VNi2 (I4/mmm)

This crystal was derived from TaNi2 (I4/mmm) by replacing Ta by V.

Method
VASP relaxed the cell in PBE, with PBE PAW potentials (V_sv, Ni), a 500 eV cutoff, Gaussian smearing of 0.1 eV. That geometry also served for rSCAN (VASP). A copy was also relaxed with the machine-learned potential PET-OMat-S.

Computing times, on virtual CPUs of a shared server
Method | k-points | One run
PBE (VASP) | 12×12×12 | 46 s on 1 CPU
rSCAN (VASP) | 12×12×12 | 2.4 min on 2 CPUs
PET-OMat-S | n/a | under 1 s on 1 CPU
One run is the wall time to compute the 3-atom cell from scratch, at fixed geometry with those k-points, plus any analysis of its bands, orbitals and charges, which differs between methods.

A machine-learned potential finds that this structure, once disturbed, distorts and gains at least 12 meV per atom. The density of states is a broadened average over interpolated bands, and can be 20% or more from the value at the Fermi level itself. The properties listed below are for a state with no moment on Ni. The Fermi velocity is from interpolated bands, which at times puts it 10 to 20% too low.

Structure
{"space_group": "I4/mmm (No. 139)", "abc_angstrom": [3.015, 3.015, 7.688], "angles": [90, 90, 90], "sites": [["Ni", "4e", 0, 0, 0.3365], ["V", "2a", 0, 0, 0]]}

Stability
At 0 K, PBE finds almost no stiffness against one strain.

Properties
Property | PBE | PET-OMat-S | rSCAN
Formation energy (eV/atom) | −0.213 | −0.208 | n/a
Volume per atom (Å³) | 11.65 | 11.58 | n/a
Density of states at E_F (states/eV per atom) | 0.78 | n/a | 0.65
Highest phonon at Γ (cm⁻¹) | 266 | 268 | n/a
Mean Fermi velocity (10⁵ m/s) | 2.3 | n/a | 2.7

It has no band gap in PBE, and the states at the Fermi level are mainly V d and Ni d.